Relaxed structures: Ni4TiGeO8

The amount of N in Ni4TiGeO8 was varied, by putting it in place of one O atom (next to 1 Ge) in cells of 56 and 14 atoms. In each cell the atoms and the lattice relaxed.

Ni4TiGeO8 (F-43m), spin-polarized, not the ground state, relaxed in PBEsol:
{"group": "F-43m", "cell": {"a": 8.233}, "sites": [["Ge", "4d", 0.25, 0.25, 0.75], ["Ni", "16e", 0.126, 0.126, 0.374], ["O", "16e", 0.1234, 0.1234, 0.6234], ["O", "16e", 0.1289, 0.1289, 0.1289], ["Ti", "4a", 0, 0, 0]]}

N substituting for O (next to 1 Ge) in Ni4TiGeO8 (F-43m), 3.12% N, spin-polarized, not the ground state, relaxed in PBEsol:
{"group": "R3m", "cell": {"a": 11.631, "c": 14.253}, "sites": [["Ge", "3a", 0, 0, 0.7448], ["Ge", "9b", 0.0005, 0.5003, 0.7497], ["N", "3a", 0, 0, 0.6128], ["Ni", "3a", 0, 0, 0.3738], ["Ni", "9b", 0.0004, 0.5002, 0.3746], ["Ni", "9b", 0.0821, 0.1642, 0.5449], ["Ni", "9b", 0.1654, 0.0827, 0.2084], ["Ni", "18c", 0.0843, 0.416, 0.542], ["O", "3a", 0, 0, 0.1285], ["O", "9b", 0.0006, 0.5003, 0.6229], ["O", "9b", 0.0031, 0.5016, 0.1304], ["O", "9b", 0.0808, 0.1616, 0.2903], ["O", "9b", 0.0842, 0.1683, 0.7924], ["O", "9b", 0.1649, 0.0825, 0.4574], ["O", "9b", 0.1725, 0.0862, 0.9574], ["O", "18c", 0.0051, 0.2522, 0.6242], ["O", "18c", 0.0845, 0.4156, 0.7923], ["Ti", "3a", 0, 0, 0.9993], ["Ti", "9b", 0.0006, 0.5003, 0.0013]]}

N substituting for O (next to 1 Ge) in Ni4TiGeO8 (F-43m), 12.5% N, spin-polarized, not the ground state, relaxed in PBEsol:
14
Lattice="0 4.098 4.098 4.1061 -0.0081 4.1061 4.098 4.098 0" pbc="T T T"
Ge 2.003 2.095 2.003
O 3.081 3.085 3.081
Ni 5.143 3.053 3.118
Ni 3.077 5.119 3.077
O 5.111 5.115 3.081
Ti 4.124 8.17 4.124
N 5.024 3.172 5.024
Ni 3.118 3.053 5.143
O 3.081 5.115 5.111
Ni 5.143 5.078 5.143
O 7.154 5.14 5.171
O 5.193 7.101 5.193
O 5.171 5.14 7.154
O 7.154 7.123 7.154
